Relaxed structures: Cu2InAlS2Se2

In Cu2InAlS2Se2, every Cu atom was replaced by Li, Ag or Au. Each began in the structure of Cu2InAlS2Se2, and the atoms and the lattice relaxed within its symmetry.

Cu2InAlS2Se2 (P1), relaxed in TM (VASP):
8
Lattice="5.5173 0.0006 0.0027 -0.0004 5.5202 -0.0146 -2.7171 -2.7678 5.5177" pbc="T T T"
Al 2.74 2.975 -0.002
Se 4.247 1.639 1.299
S 1.34 4.212 1.276
Cu 0.216 2.908 2.741
In 2.727 0.156 2.765
Se -1.252 -1.337 4.206
S 1.3 1.573 4.226
Cu 2.79 -2.762 5.513

Cu2InAlS2Se2 (P1), relaxed in rev-vdW-DF2 (CP2K):
8
Lattice="5.5889 -0.0023 0.0078 -0.0033 5.5933 0 -2.7459 -2.7884 5.5851" pbc="T T T"
Cu 5.553 5.546 0.029
Se 4.32 1.675 1.308
S 1.365 4.257 1.309
In 2.776 0.168 2.786
Cu 0.192 2.963 2.812
Se -1.27 -1.334 4.277
S 1.33 1.618 4.274
Al 0.038 0.241 5.577

Li2InAlS2Se2 (P1), relaxed in PBEsol (our DFT code):
8
Lattice="5.7547 0.0016 0.0149 0.0006 5.7569 -0.0216 -2.8221 -2.8936 5.4536" pbc="T T T"
Li 5.745 0.016 0.017
Se 4.327 1.706 1.289
S 1.525 4.393 1.271
In 2.869 0.147 2.731
Li 0.172 3.027 2.714
Se -1.306 -1.281 4.171
S 1.377 1.524 4.157
Al 0.057 0.212 5.448

Li2InAlS2Se2 (P1), relaxed in r2SCAN (our DFT code):
8
Lattice="5.7848 0.0016 0.0141 0.0006 5.7877 -0.0198 -2.8378 -2.9074 5.4854" pbc="T T T"
Li 5.781 0.025 0.015
Se 4.329 1.716 1.298
S 1.549 4.409 1.279
In 2.881 0.146 2.747
Li 0.165 3.039 2.73
Se -1.306 -1.266 4.192
S 1.384 1.517 4.185
Al 0.058 0.216 5.48

Li2InAlS2Se2 (P1), relaxed in HISS (our DFT code):
8
Lattice="5.7616 0.0017 0.015 0.0007 5.7641 -0.0216 -2.8255 -2.8973 5.4548" pbc="T T T"
Li 5.758 0.023 0.016
Se 4.301 1.704 1.295
S 1.553 4.397 1.276
In 2.869 0.145 2.732
Li 0.167 3.025 2.714
Se -1.306 -1.252 4.164
S 1.384 1.499 4.157
Al 0.059 0.214 5.449

Li2InAlS2Se2 (P1), relaxed in rev-vdW-DF2 (CP2K):
8
Lattice="5.7819 0.0007 0.0142 -0.0003 5.7837 -0.0192 -2.8359 -2.9042 5.5314" pbc="T T T"
Li 5.765 0.011 0.02
Se 4.364 1.726 1.303
S 1.521 4.402 1.283
In 2.884 0.15 2.769
Li 0.175 3.046 2.755
Se -1.304 -1.302 4.236
S 1.371 1.544 4.223
Al 0.054 0.219 5.525

Ag2InAlS2Se2 (P1), relaxed in PBEsol (our DFT code):
8
Lattice="5.848 0.0056 0.0138 0.0046 5.8499 -0.0209 -2.8715 -2.9413 5.5746" pbc="T T T"
Ag 5.794 5.835 0
Se 4.35 1.75 1.333
S 1.629 4.491 1.279
In 2.936 0.152 2.788
Ag 0.211 3.12 2.779
S 1.39 1.468 4.229
Se -1.353 -1.258 4.286
Al 0.054 0.206 5.565

Ag2InAlS2Se2 (P1), relaxed in r2SCAN (our DFT code):
8
Lattice="5.9445 0.0067 0.0125 0.0057 5.9461 -0.0241 -2.9206 -2.9933 5.5509" pbc="T T T"
Ag 5.893 5.946 -0.005
Se 4.374 1.781 1.328
S 1.698 4.561 1.265
In 2.982 0.15 2.774
Ag 0.214 3.165 2.764
S 1.41 1.445 4.212
Se -1.371 -1.237 4.265
Al 0.055 0.205 5.539

Ag2InAlS2Se2 (P1), relaxed in HISS (our DFT code):
8
Lattice="5.9433 0.0029 0.0187 0.0018 5.9456 -0.0256 -2.9122 -2.9926 5.5306" pbc="T T T"
Ag 5.929 0.02 0.021
Se 4.338 1.757 1.319
S 1.713 4.551 1.283
In 2.971 0.147 2.77
Ag 0.177 3.128 2.751
Se -1.361 -1.196 4.231
S 1.433 1.432 4.208
Al 0.065 0.213 5.523

Ag2InAlS2Se2 (P1), relaxed in rev-vdW-DF2 (CP2K):
8
Lattice="5.9647 0.0159 0.0031 0.0149 5.9664 -0.021 -2.9441 -3.0049 5.5953" pbc="T T T"
Ag 5.847 5.941 -0.003
S 1.708 4.597 1.238
Se 4.435 1.825 1.353
In 3.014 0.155 2.785
Ag 0.267 3.245 2.792
S 1.382 1.444 4.218
Se -1.397 -1.296 4.333
Al 0.043 0.193 5.575

Au2InAlS2Se2 (P1), relaxed in PBEsol (our DFT code):
8
Lattice="5.8979 0.0285 0.0571 0.0265 5.9328 -0.0216 -2.8735 -2.9948 5.2707" pbc="T T T"
Au 4.948 0.183 0.061
Al 2.806 3.138 0.075
S 1.572 4.779 1.063
Se 4.453 2.073 1.534
In 3.216 0.01 2.573
Au 0.994 3.122 2.593
S 1.471 1.279 3.996
Se -1.281 -1.478 4.089

Au2InAlS2Se2 (P1), relaxed in r2SCAN (our DFT code):
8
Lattice="6.1364 0.0062 -0.0308 0.0049 6.031 -0.026 -3.0575 -3.0367 5.3559" pbc="T T T"
Au 4.96 0.157 0.024
Al 2.947 3.204 -0.006
S 1.703 4.794 1.055
Se 4.539 2.068 1.474
Au 1.132 3.097 2.536
In 3.275 0.043 2.599
S 1.458 1.272 4.01
Se -1.388 -1.393 4.135

Au2InAlS2Se2 (P1), relaxed in TM (VASP):
8
Lattice="6.0576 0.0205 -0.0133 0.0192 6.003 -0.0208 -3.0112 -3.0259 5.1633" pbc="T T T"
Au 4.897 0.191 0.049
Al 2.884 3.184 0.045
S 1.625 4.846 0.95
Se 4.524 2.116 1.508
Au 1.157 3.101 2.413
In 3.265 0.009 2.49
S 1.456 1.253 3.876
Se -1.349 -1.465 4.015

Au2InAlS2Se2 (P1), relaxed in HISS (our DFT code):
8
Lattice="6.0481 -0.0145 -0.0253 -0.015 5.9712 -0.0233 -2.9982 -2.9935 5.4309" pbc="T T T"
Au 4.99 0.148 -0.01
Al 2.908 3.166 -0.004
S 1.696 4.724 1.107
Se 4.447 1.995 1.474
Au 1.019 3.068 2.597
In 3.202 0.046 2.668
S 1.442 1.264 4.073
Se -1.374 -1.353 4.184

Au2InAlS2Se2 (P1), relaxed in rev-vdW-DF2 (CP2K):
8
Lattice="5.9987 0.0425 0.041 0.0406 6.0032 -0.0271 -2.944 -3.0414 5.3405" pbc="T T T"
Al 2.873 3.19 0.048
Au 5.017 0.183 0.056
S 1.628 4.826 1.049
Se 4.515 2.117 1.542
In 3.271 0.012 2.594
Au 1.005 3.179 2.627
S 1.473 1.278 4.027
Se -1.307 -1.495 4.16
